Relaxed structures: TiMn2

The amount of Hf in TiMn2 was varied, by putting it in place of one Ti atom in cells of 36 and 12 atoms. In each cell the atoms and the lattice relaxed.

TiMn2 (P63/mmc), relaxed in PBE (CP2K):
{"group": "P6_3/mmc", "cell": {"a": 4.752, "c": 7.833}, "sites": [["Mn", "2a", 0, 0, 0], ["Mn", "6h", 0.1724, 0.3449, 0.75], ["Ti", "4f", "1/3", "2/3", 0.0629]]}

Hf substituting for Ti in TiMn2 (P63/mmc), 8.33% Hf, relaxed in PBEsol (VASP):
{"group": "P31m", "cell": {"a": 8.117, "c": 7.744}, "sites": [["Hf", "1a", 0, 0, 0.563], ["Mn", "3c", 0, 0.494, 0.7503], ["Mn", "3c", 0, 0.6625, 0.4998], ["Mn", "3c", 0, 0.6669, 0.0002], ["Mn", "3c", 0, 0.8377, 0.2472], ["Mn", "6d", 0.1633, 0.337, 0.7519], ["Mn", "6d", 0.1727, 0.6677, 0.2497], ["Ti", "1a", 0, 0, 0.9399], ["Ti", "2b", "1/3", "2/3", 0.5628], ["Ti", "2b", "1/3", "2/3", 0.9375], ["Ti", "3c", 0, 0.335, 0.0629], ["Ti", "3c", 0, 0.3371, 0.4352]]}

Hf substituting for Ti in TiMn2 (P63/mmc), 25% Hf, relaxed in PBEsol (VASP):
12
Lattice="4.713 0 0 -2.3565 4.0816 0 0 0 7.7949" pbc="T T T"
Ti 0 2.721 0.459
Mn 1.217 0.703 1.917
Mn 3.496 0.703 1.917
Mn 2.357 2.676 1.917
Hf 0 2.721 3.409
Mn 0 0 3.902
Ti 2.357 1.361 4.433
Mn 0 1.399 5.872
Mn -1.145 3.382 5.872
Mn 1.145 3.382 5.872
Ti 2.357 1.361 7.308
Mn 0 0 7.788

Hf substituting for Ti in TiMn2 (P63/mmc), 25% Hf, relaxed in r2SCAN (GPAW):
12
Lattice="4.7491 0 0 -2.3745 4.1128 0 0 0 7.8422" pbc="T T T"
Ti 0 2.742 0.46
Mn 1.229 0.709 1.928
Mn 3.52 0.709 1.928
Mn 2.375 2.694 1.928
Hf 0 2.742 3.431
Mn 0 0 3.927
Ti 2.375 1.371 4.456
Mn 0 1.412 5.909
Mn -1.152 3.407 5.909
Mn 1.152 3.407 5.909
Ti 2.375 1.371 7.355
Mn 0 0 7.835

Hf substituting for Ti in TiMn2 (P63/mmc), 25% Hf, relaxed in PBE (CP2K):
12
Lattice="4.7903 0 0 -2.3951 4.1485 0 0 0 7.9185" pbc="T T T"
Ti 0 2.766 0.466
Mn 1.24 0.716 1.947
Mn 3.55 0.716 1.947
Mn 2.395 2.717 1.947
Hf 0 2.766 3.462
Mn 0 0 3.963
Ti 2.395 1.383 4.508
Mn 0 1.424 5.964
Mn -1.162 3.436 5.964
Mn 1.162 3.436 5.964
Ti 2.395 1.383 7.424
Mn 0 0 7.913
